Relaxed structures: CaAu4Sn

In CaAu4Sn, every Ca atom was replaced by Li, Sr, Ba or La. Each began in the structure of CaAu4Sn, and the atoms and the lattice relaxed within its symmetry.

CaAu4Sn (F-43m), unstable to distortion according to a learned potential, relaxed in PBEsol (VASP):
{"group": "F-43m", "cell": {"a": 7.841}, "sites": [["Au", "16e", 0.1251, 0.1251, 0.6251], ["Ca", "4a", 0, 0, 0], ["Sn", "4c", 0.25, 0.25, 0.25]]}

CaAu4Sn (F-43m), unstable to distortion according to a learned potential, relaxed in revTPSS (VASP):
{"group": "F-43m", "cell": {"a": 7.851}, "sites": [["Au", "16e", 0.125, 0.125, 0.625], ["Ca", "4a", 0, 0, 0], ["Sn", "4c", 0.25, 0.25, 0.25]]}

LiAu4Sn (F-43m), unstable to distortion according to a learned potential, relaxed in PBEsol (VASP):
{"group": "F-43m", "cell": {"a": 7.726}, "sites": [["Au", "16e", 0.1253, 0.1253, 0.6253], ["Li", "4a", 0, 0, 0], ["Sn", "4c", 0.25, 0.25, 0.25]]}

BaAu4Sn (F-43m), relaxed in PBEsol (VASP):
{"group": "F-43m", "cell": {"a": 8.043}, "sites": [["Au", "16e", 0.1244, 0.1244, 0.6244], ["Ba", "4a", 0, 0, 0], ["Sn", "4c", 0.25, 0.25, 0.25]]}

LaAu4Sn (F-43m), relaxed in PBEsol (VASP):
{"group": "F-43m", "cell": {"a": 7.939}, "sites": [["Au", "16e", 0.1249, 0.1249, 0.6249], ["La", "4a", 0, 0, 0], ["Sn", "4c", 0.25, 0.25, 0.25]]}

LaAu4Sn (F-43m), relaxed in revTPSS (VASP):
{"group": "F-43m", "cell": {"a": 7.951}, "sites": [["Au", "16e", 0.1248, 0.1248, 0.6248], ["La", "4a", 0, 0, 0], ["Sn", "4c", 0.25, 0.25, 0.25]]}

SrAu4Sn (F-43m), held on the lattice of CaAu4Sn, relaxed in r2SCAN (VASP):
{"group": "F-43m", "cell": {"a": 7.917}, "sites": [["Au", "16e", 0.1248, 0.1248, 0.6248], ["Sn", "4c", 0.25, 0.25, 0.25], ["Sr", "4a", 0, 0, 0]]}

SrAu4Sn (F-43m), held on the lattice of CaAu4Sn, relaxed in PBEsol (VASP):
{"group": "F-43m", "cell": {"a": 7.841}, "sites": [["Au", "16e", 0.1248, 0.1248, 0.6248], ["Sn", "4c", 0.25, 0.25, 0.25], ["Sr", "4a", 0, 0, 0]]}
